Relaxed structures: Cd4ZnTe5

In Cd4ZnTe5, every Zn atom was replaced by Mg or Hg. Each began in the structure of Cd4ZnTe5, and the atoms and the lattice relaxed within its symmetry.

Cd4ZnTe5 (R3m), relaxed in r2SCAN (our DFT code):
{"group": "R3m", "cell": {"a": 4.57, "c": 56.211}, "sites": [["Cd", "3a", 0, 0, 0], ["Cd", "3a", 0, 0, 0.197], ["Cd", "3a", 0, 0, 0.4015], ["Cd", "3a", 0, 0, 0.5986], ["Te", "3a", 0, 0, 0.1466], ["Te", "3a", 0, 0, 0.3512], ["Te", "3a", 0, 0, 0.5482], ["Te", "3a", 0, 0, 0.7525], ["Te", "3a", 0, 0, 0.9497], ["Zn", "3a", 0, 0, 0.7997]]}

Cd4ZnTe5 (R3m), relaxed in WC (SIESTA):
{"group": "R3m", "cell": {"a": 4.51, "c": 55.578}, "sites": [["Cd", "3a", 0, 0, 0.1969], ["Cd", "3a", 0, 0, 0.4014], ["Cd", "3a", 0, 0, 0.5985], ["Cd", "3a", 0, 0, 0], ["Te", "3a", 0, 0, 0.1465], ["Te", "3a", 0, 0, 0.3511], ["Te", "3a", 0, 0, 0.5482], ["Te", "3a", 0, 0, 0.7526], ["Te", "3a", 0, 0, 0.9497], ["Zn", "3a", 0, 0, 0.8]]}

Cd4HgTe5 (R3m), relaxed in r2SCAN (our DFT code):
{"group": "R3m", "cell": {"a": 4.642, "c": 56.765}, "sites": [["Cd", "3a", 0, 0, 0.0005], ["Cd", "3a", 0, 0, 0.4005], ["Cd", "3a", 0, 0, 0.6005], ["Cd", "3a", 0, 0, 0.8004], ["Hg", "3a", 0, 0, 0.2005], ["Te", "3a", 0, 0, 0.0505], ["Te", "3a", 0, 0, 0.2507], ["Te", "3a", 0, 0, 0.4505], ["Te", "3a", 0, 0, 0.6506], ["Te", "3a", 0, 0, 0.8504]]}

Cd4HgTe5 (R3m), relaxed in WC (SIESTA):
{"group": "R3m", "cell": {"a": 4.575, "c": 56.086}, "sites": [["Cd", "3a", 0, 0, 0.0006], ["Cd", "3a", 0, 0, 0.4005], ["Cd", "3a", 0, 0, 0.6007], ["Cd", "3a", 0, 0, 0.8004], ["Hg", "3a", 0, 0, 0.2004], ["Te", "3a", 0, 0, 0.0505], ["Te", "3a", 0, 0, 0.2504], ["Te", "3a", 0, 0, 0.4505], ["Te", "3a", 0, 0, 0.6506], ["Te", "3a", 0, 0, 0.8504]]}
